ZrTiIr (Imma)

The starting structure is a calculated one from the Alexandria database (agm005590000).

We optimised the atoms and lattice with plane-wave r2SCAN in our DFT code, keeping the symmetry. For comparison we relaxed it with PBEsol (our DFT code).

Computing times, on virtual CPUs of a shared AMD EPYC server
Method | k-points | One run
r2SCAN (our DFT code) | 10×10×10 | 73 s on 1 CPU
PBEsol (our DFT code) | 10×10×10 | 58 s on 1 CPU
OFR2 (VASP) | 10×10×10 | not given
revTPSS (VASP) | 10×10×10 | not given
HSE06 (our DFT code) | 8×8×8 | 89 s on 8 CPUs
HISS (our DFT code) | 8×8×8 | 70 s on 8 CPUs
PBEsol+DMFT (w2dynamics) | 8×8×8 | not given
One run is the wall time to compute the 6-atom cell from scratch, at fixed geometry with those k-points, plus any analysis of its bands, orbitals and charges, which differs between methods. DMFT's k-points and times are for primitive cells, which can have fewer atoms, and one run covers its bands and all the iterations of its loop.

The plasma energy is the unscreened one, from the bands' slopes on the Fermi surface, which was sampled on a fine grid of its own, and not on the k-mesh. It is not the plasmon's energy, which is shifted by transitions between bands. Among metals that have been measured, Drude fits to optical data mostly come within 10% of such values for simple and noble metals. They are up to about 40% lower for transition metals and their compounds, and lower still for strongly correlated ones. The mean over directions is a root mean square. Spin-orbit coupling can matter with Ir: in tests on metals with 5d elements, it lowered the plasma energy by 5% typically and 17% at most. The resistivity is only the part that phonons cause in a perfect, ordered crystal, by the Boltzmann equation with harmonic phonons and no thermal expansion. In tests, half of 74 compounds measured 1.1 to 2 times r2SCAN's value, or 1.2 to 2.1 times PBEsol's, in part from their defects. A quarter measured more, carbides often several times as much, and a few about a third less than was computed. Spin-orbit coupling is left out, and can matter with Ir: in tests with Ta, W, Re, Ir and Pt, leaving it out put the resistivity 4 to 36% low. The mean over directions is the inverse of the mean conductivity, and is near a polycrystal's value.

data_ZrTiIr
_symmetry_space_group_name_H-M 'Imma'
_symmetry_Int_Tables_number 74
_cell_length_a 5.375
_cell_length_b 5.508
_cell_length_c 7.092
_cell_angle_alpha 90
_cell_angle_beta 90
_cell_angle_gamma 90
loop_
_atom_site_label
_atom_site_fract_x
_atom_site_fract_y
_atom_site_fract_z
Ti1 0.25 0.25 0.25
Zr1 0 0.25 0.6323
Ir1 0 0 0

Property | r2SCAN | PBEsol
Formation energy (eV/atom) | −0.846 | −0.775
Volume per atom (Å³) | 17.50 | 17.06
Resistivity from phonons at 300 K (mean over directions), in μΩ cm | 35.7 | 35.9
Drude plasma energy (mean over directions), in eV | 3.48 | 3.60

It has no band gap in r2SCAN, and the states at the Fermi level are mainly Ti d and Zr d. It has none in HSE06 or HISS either. Dynamical mean-field theory (PBEsol+DMFT in w2dynamics; U = 3.7 eV and J = 0.57 eV on Ti d) describes the paramagnet at 600 K. Such results depend on U and J. The paramagnet is a Fermi liquid. It has a mass enhancement of 1.1 and no large unscreened d moment.

At 0 K, r2SCAN finds no imaginary vibration in a supercell of 48 atoms.